Relaxed structures: Ga3P2As

In Ga3P2As, every Ga atom was replaced by Al or In. Each began in the structure of Ga3P2As, and the atoms and the lattice relaxed within its symmetry.

Ga3P2As (Pmn21), relaxed in r2SCAN:
{"group": "Pmn2_1", "cell": {"a": 3.905, "b": 11.727, "c": 5.514}, "sites": [["As", "2a", 0, 0.0862, 0.7498], ["Ga", "2a", 0, 0.2566, 0.0054], ["Ga", "2a", 0, 0.5821, 0.0045], ["Ga", "2a", 0, 0.9109, 0.9897], ["P", "2a", 0, 0.4189, 0.751], ["P", "2a", 0, 0.7446, 0.7497]]}

Ga3P2As (Pmn21), relaxed in PBEsol:
{"group": "Pmn2_1", "cell": {"a": 3.897, "b": 11.707, "c": 5.501}, "sites": [["As", "2a", 0, 0.0863, 0.7501], ["Ga", "2a", 0, 0.2569, 0.0056], ["Ga", "2a", 0, 0.582, 0.0048], ["Ga", "2a", 0, 0.9107, 0.9892], ["P", "2a", 0, 0.419, 0.7509], ["P", "2a", 0, 0.7442, 0.7496]]}

Al3P2As (Pmn21), relaxed in r2SCAN:
{"group": "Pmn2_1", "cell": {"a": 3.921, "b": 11.771, "c": 5.538}, "sites": [["Al", "2a", 0, 0.2563, 0.0051], ["Al", "2a", 0, 0.5821, 0.0043], ["Al", "2a", 0, 0.9114, 0.9902], ["As", "2a", 0, 0.0862, 0.75], ["P", "2a", 0, 0.4188, 0.7508], ["P", "2a", 0, 0.7447, 0.7496]]}

Al3P2As (Pmn21), relaxed in PBEsol:
{"group": "Pmn2_1", "cell": {"a": 3.916, "b": 11.76, "c": 5.529}, "sites": [["Al", "2a", 0, 0.2567, 0.0053], ["Al", "2a", 0, 0.582, 0.0047], ["Al", "2a", 0, 0.9111, 0.9895], ["As", "2a", 0, 0.0863, 0.7503], ["P", "2a", 0, 0.419, 0.7507], ["P", "2a", 0, 0.7443, 0.7495]]}

In3P2As (Pmn21), relaxed in PBEsol:
{"group": "Pmn2_1", "cell": {"a": 4.205, "b": 12.633, "c": 5.935}, "sites": [["As", "2a", 0, 0.086, 0.7507], ["In", "2a", 0, 0.2563, 0.0049], ["In", "2a", 0, 0.5821, 0.0048], ["In", "2a", 0, 0.9111, 0.9898], ["P", "2a", 0, 0.4189, 0.7506], ["P", "2a", 0, 0.7445, 0.7493]]}

Al3P2As (Pmn21), held on the lattice of Ga3P2As, relaxed in r2SCAN:
{"group": "Pmn2_1", "cell": {"a": 3.905, "b": 11.727, "c": 5.514}, "sites": [["Al", "2a", 0, 0.2563, 0.0051], ["Al", "2a", 0, 0.5821, 0.0044], ["Al", "2a", 0, 0.9114, 0.9901], ["As", "2a", 0, 0.0862, 0.7501], ["P", "2a", 0, 0.4188, 0.7508], ["P", "2a", 0, 0.7447, 0.7496]]}

Al3P2As (Pmn21), held on the lattice of Ga3P2As, relaxed in PBEsol:
{"group": "Pmn2_1", "cell": {"a": 3.897, "b": 11.707, "c": 5.501}, "sites": [["Al", "2a", 0, 0.2567, 0.0053], ["Al", "2a", 0, 0.582, 0.0048], ["Al", "2a", 0, 0.9111, 0.9894], ["As", "2a", 0, 0.0864, 0.7504], ["P", "2a", 0, 0.419, 0.7507], ["P", "2a", 0, 0.7443, 0.7495]]}
